Relaxed structures: AuNi2InSn4

Biaxial strain was applied to AuNi2InSn4 in the (11-20) plane. Positive strain is tensile. The atoms and the rest of the lattice relaxed, so that the only stress is the imposed one.

AuNi2InSn4 (P-3m1), relaxed in HSE12:
{"group": "P-3m1", "cell": {"a": 4.218, "c": 10.609}, "sites": [["Au", "1a", 0, 0, 0], ["In", "1b", 0, 0, 0.5], ["Ni", "2c", 0, 0, 0.2508], ["Sn", "2d", "1/3", "2/3", 0.3326], ["Sn", "2d", "1/3", "2/3", 0.8578]]}

AuNi2InSn4 (P-3m1), -1% biaxial strain in the (11-20) plane, relaxed in r2SCAN:
{"group": "C2/m", "cell": {"a": 7.268, "b": 4.278, "c": 10.524, "beta": 90.0}, "sites": [["Au", "2a", 0, 0, 0], ["In", "2c", 0, 0, 0.5], ["Ni", "4i", 0.0009, 0, 0.7502], ["Sn", "4i", 0.1647, 0.5, 0.1422], ["Sn", "4i", 0.1652, 0.5, 0.6661]]}

AuNi2InSn4 (P-3m1), -1% biaxial strain in the (11-20) plane, relaxed in PBEsol:
{"group": "C2/m", "cell": {"a": 7.234, "b": 4.26, "c": 10.449, "beta": 90.0}, "sites": [["Au", "2a", 0, 0, 0], ["In", "2c", 0, 0, 0.5], ["Ni", "4i", 0.0009, 0, 0.7503], ["Sn", "4i", 0.1647, 0.5, 0.1406], ["Sn", "4i", 0.1651, 0.5, 0.6656]]}

AuNi2InSn4 (P-3m1), -0.5% biaxial strain in the (11-20) plane, relaxed in r2SCAN:
{"group": "C2/m", "cell": {"a": 7.304, "b": 4.258, "c": 10.578, "beta": 90.0}, "sites": [["Au", "2a", 0, 0, 0], ["In", "2c", 0, 0, 0.5], ["Ni", "4i", 0.0005, 0, 0.7504], ["Sn", "4i", 0.1657, 0.5, 0.1423], ["Sn", "4i", 0.1659, 0.5, 0.6664]]}

AuNi2InSn4 (P-3m1), -0.5% biaxial strain in the (11-20) plane, relaxed in PBEsol:
{"group": "C2/m", "cell": {"a": 7.271, "b": 4.24, "c": 10.502, "beta": 90.0}, "sites": [["Au", "2a", 0, 0, 0], ["In", "2c", 0, 0, 0.5], ["Ni", "4i", 0.0004, 0, 0.7506], ["Sn", "4i", 0.1657, 0.5, 0.1407], ["Sn", "4i", 0.1659, 0.5, 0.6658]]}

AuNi2InSn4 (P-3m1), -0.5% biaxial strain in the (11-20) plane, relaxed in HSE06:
{"group": "C2/m", "cell": {"a": 7.291, "b": 4.247, "c": 10.57, "beta": 90.0}, "sites": [["Au", "2a", 0, 0, 0], ["In", "2c", 0, 0, 0.5], ["Ni", "4i", 0.0003, 0, 0.7493], ["Sn", "4i", 0.1659, 0.5, 0.1415], ["Sn", "4i", 0.166, 0.5, 0.6672]]}

AuNi2InSn4 (P-3m1), -0.5% biaxial strain in the (11-20) plane, relaxed in HSE12:
{"group": "C2/m", "cell": {"a": 7.271, "b": 4.236, "c": 10.549, "beta": 90.0}, "sites": [["Au", "2a", 0, 0, 0], ["In", "2c", 0, 0, 0.5], ["Ni", "4i", 0.0004, 0, 0.749], ["Sn", "4i", 0.1658, 0.5, 0.1421], ["Sn", "4i", 0.166, 0.5, 0.6671]]}

AuNi2InSn4 (P-3m1), +0.5% biaxial strain in the (11-20) plane, relaxed in r2SCAN:
{"group": "C2/m", "cell": {"a": 7.378, "b": 4.22, "c": 10.684, "beta": 90.0}, "sites": [["Au", "2a", 0, 0, 0], ["In", "2c", 0, 0, 0.5], ["Ni", "4i", 0.0005, 0, 0.2492], ["Sn", "4i", 0.1673, 0.5, 0.6668], ["Sn", "4i", 0.1676, 0.5, 0.1424]]}

AuNi2InSn4 (P-3m1), +0.5% biaxial strain in the (11-20) plane, relaxed in PBEsol:
{"group": "C2/m", "cell": {"a": 7.344, "b": 4.199, "c": 10.607, "beta": 90.0}, "sites": [["Au", "2a", 0, 0, 0], ["In", "2c", 0, 0, 0.5], ["Ni", "4i", 0.0005, 0, 0.2489], ["Sn", "4i", 0.1674, 0.5, 0.6663], ["Sn", "4i", 0.1677, 0.5, 0.1408]]}

AuNi2InSn4 (P-3m1), +0.5% biaxial strain in the (11-20) plane, relaxed in HSE06:
{"group": "C2/m", "cell": {"a": 7.365, "b": 4.216, "c": 10.676, "beta": 90.0}, "sites": [["Au", "2a", 0, 0, 0], ["In", "2c", 0, 0, 0.5], ["Ni", "4i", 0.0003, 0, 0.2504], ["Sn", "4i", 0.1674, 0.5, 0.6677], ["Sn", "4i", 0.1674, 0.5, 0.1417]]}

AuNi2InSn4 (P-3m1), +0.5% biaxial strain in the (11-20) plane, relaxed in HSE12:
{"group": "C2/m", "cell": {"a": 7.344, "b": 4.204, "c": 10.655, "beta": 90.0}, "sites": [["Au", "2a", 0, 0, 0], ["In", "2c", 0, 0, 0.5], ["Ni", "4i", 0.0003, 0, 0.2507], ["Sn", "4i", 0.1673, 0.5, 0.6676], ["Sn", "4i", 0.1675, 0.5, 0.1423]]}

AuNi2InSn4 (P-3m1), +1% biaxial strain in the (11-20) plane, relaxed in r2SCAN:
{"group": "C2/m", "cell": {"a": 7.415, "b": 4.201, "c": 10.737, "beta": 90.0}, "sites": [["Au", "2a", 0, 0, 0], ["In", "2c", 0, 0, 0.5], ["Ni", "4i", 0.001, 0, 0.249], ["Sn", "4i", 0.168, 0.5, 0.6671], ["Sn", "4i", 0.1686, 0.5, 0.1424]]}

AuNi2InSn4 (P-3m1), +1% biaxial strain in the (11-20) plane, relaxed in PBEsol:
{"group": "C2/m", "cell": {"a": 7.381, "b": 4.178, "c": 10.66, "beta": 90.0}, "sites": [["Au", "2a", 0, 0, 0], ["In", "2c", 0, 0, 0.5], ["Ni", "4i", 0.001, 0, 0.2487], ["Sn", "4i", 0.1682, 0.5, 0.6665], ["Sn", "4i", 0.1687, 0.5, 0.1407]]}

AuNi2InSn4 (P-3m1), +1% biaxial strain in the (11-20) plane, other dimensions held, relaxed in r2SCAN:
{"group": "C2/m", "cell": {"a": 7.415, "b": 4.238, "c": 10.737, "beta": 90.0}, "sites": [["Au", "2a", 0, 0, 0], ["In", "2c", 0, 0, 0.5], ["Ni", "4i", 0.0005, 0, 0.249], ["Sn", "4i", 0.1673, 0.5, 0.6676], ["Sn", "4i", 0.1677, 0.5, 0.1425]]}

AuNi2InSn4 (P-3m1), +1% biaxial strain in the (11-20) plane, other dimensions held, relaxed in PBEsol:
{"group": "C2/m", "cell": {"a": 7.381, "b": 4.219, "c": 10.66, "beta": 90.0}, "sites": [["Au", "2a", 0, 0, 0], ["In", "2c", 0, 0, 0.5], ["Ni", "4i", 0.0005, 0, 0.2487], ["Sn", "4i", 0.1674, 0.5, 0.6671], ["Sn", "4i", 0.1677, 0.5, 0.1407]]}

AuNi2InSn4 (P-3m1), +1% biaxial strain in the (11-20) plane, other dimensions held, relaxed in HSE06:
{"group": "C2/m", "cell": {"a": 7.401, "b": 4.231, "c": 10.729, "beta": 90.0}, "sites": [["Au", "2a", 0, 0, 0], ["In", "2c", 0, 0, 0.5], ["Ni", "4i", 0.0003, 0, 0.2502], ["Sn", "4i", 0.1674, 0.5, 0.6684], ["Sn", "4i", 0.1675, 0.5, 0.1417]]}

AuNi2InSn4 (P-3m1), +1% biaxial strain in the (11-20) plane, other dimensions held, relaxed in HSE12:
{"group": "C2/m", "cell": {"a": 7.381, "b": 4.219, "c": 10.708, "beta": 90.0}, "sites": [["Au", "2a", 0, 0, 0], ["In", "2c", 0, 0, 0.5], ["Ni", "4i", 0.0004, 0, 0.2506], ["Sn", "4i", 0.1674, 0.5, 0.6683], ["Sn", "4i", 0.1675, 0.5, 0.1424]]}
